Computed properties of Ti3Ta3C4N2 (P4mm)

The starting structure is that of TiC (Fm-3m), with 1/2 of the Ti replaced by Ta and 1/3 of the C replaced by N in one ordered arrangement.

We optimised the atoms and lattice with plane-wave PBE in Quantum ESPRESSO, keeping the symmetry. For comparison we relaxed it with the machine-learned potential PET-OMat-S.

Computing times, on virtual CPUs of a shared server
Method | k-points | One run
PBE (Quantum ESPRESSO) | 10×10×3 | 2.5 min on 8 CPUs
r2SCAN (VASP) | 10×10×3 | not given
PET-OMat-S | n/a | under 1 s on 1 CPU
One run is the wall time to compute the 12-atom cell from scratch, at fixed geometry with those k-points, plus any analysis of its bands, orbitals and charges, which differs between methods.

The density of states is a broadened average over interpolated bands, and can be 20% or more from the value at the Fermi level itself. The formation energy's elemental references include diamond-cubic C. The k-mesh alone can make changes of about 3% in the density of states, so its trend here is hardly resolved.

Formation energy (eV/atom): PBE gives −1.015, PET-OMat-S gives −1.018
Volume per atom (Å³): PBE gives 10.56, PET-OMat-S gives 10.61
Bulk modulus (GPa): PET-OMat-S gives 284
Density of states within 0.4 eV of E_F (states/eV per atom): PBE gives 0.36

It has no band gap in PBE, and the states at the Fermi level are mainly Ti d and Ta d.

At 0 K, PET-OMat-S finds no imaginary vibration in a supercell of 48 atoms.

{"space_group": "P4mm (No. 99)", "abc_angstrom": [3.107, 3.107, 13.124], "angles": [90, 90, 90], "sites": [["C", "1a", 0, 0, 0.8341], ["C", "1b", 0.5, 0.5, 0.6664], ["C", "1a", 0, 0, 0.4984], ["C", "1b", 0.5, 0.5, 0.001], ["N", "1b", 0.5, 0.5, 0.3327], ["N", "1a", 0, 0, 0.1676], ["Ti", "1b", 0.5, 0.5, 0.8336], ["Ti", "1b", 0.5, 0.5, 0.4996], ["Ti", "1b", 0.5, 0.5, 0.1659], ["Ta", "1a", 0, 0, 0.9997], ["Ta", "1a", 0, 0, 0.6664], ["Ta", "1a", 0, 0, 0.3347]]}